Crystal record: YB2C (Pbam)

The starting structure is a calculated one from the Materials Cloud three-dimensional crystals database, as copied in the data set Massive Atomic Diversity.

How was it computed?
Structure relaxed by r2SCAN in our DFT code. Relaxed separately: PBEsol (our DFT code) and the machine-learned potential PET-OMat-S.

Computing times, on virtual CPUs of a shared AMD EPYC server
Method | k-points | One run
r2SCAN (our DFT code) | 5×5×9 | 67 s on 1 CPU
r2SCAN (VASP) | 5×5×9 | not given
PBEsol (our DFT code) | 5×5×9 | 35 s on 1 CPU
MS-PBEl (VASP) | 5×5×9 | not given
r2SCAN (our DFT code, second run) | 5×5×9 | 45 s on 1 CPU
HSE06 (our DFT code) | 5×5×9 | 59 s on 6 CPUs
PET-OMat-S | n/a | under 1 s on 1 CPU
One run is the wall time to compute the 16-atom cell from scratch, at fixed geometry with those k-points, plus any analysis of its bands, orbitals and charges, which differs between methods.

The formation energy's elemental references include diamond-cubic C. The density of states is a broadened average over interpolated bands, and can be 20% or more from the value at the Fermi level itself.

Where are the atoms?
The crystal is orthorhombic, Pbam (No. 55), with a = 6.728 Å, b = 6.839 Å, c = 3.741 Å. Its sites are B 4h (0.403, 0.406, 1/2), 4h (0.152, 0.467, 1/2); C 4h (0.458, 0.177, 1/2); Y 4g (0.188, 0.193, 0).

What does the calculation predict?
Property | r2SCAN | PBEsol | PET-OMat-S
Formation energy (eV/atom) | −0.649 | −0.594 | −0.582
Volume per atom (Å³) | 10.76 | 10.50 | 10.72
Bulk modulus (GPa) | n/a | 188 | 175
Density of states within 0.4 eV of E_F (states/eV per atom) | 0.19 | 0.20 | n/a
Shear modulus (GPa) | n/a | 149 | 141
Debye temperature from elasticity (K) | n/a | 831 | 812
Highest phonon at Γ (cm⁻¹) | n/a | 1093 | 1081

It has no band gap in r2SCAN, and the states at the Fermi level are mainly Y d and B p. It has none in HSE06 either.

What is known of its stability?
At 0 K, PBEsol finds no imaginary vibration at the zone centre.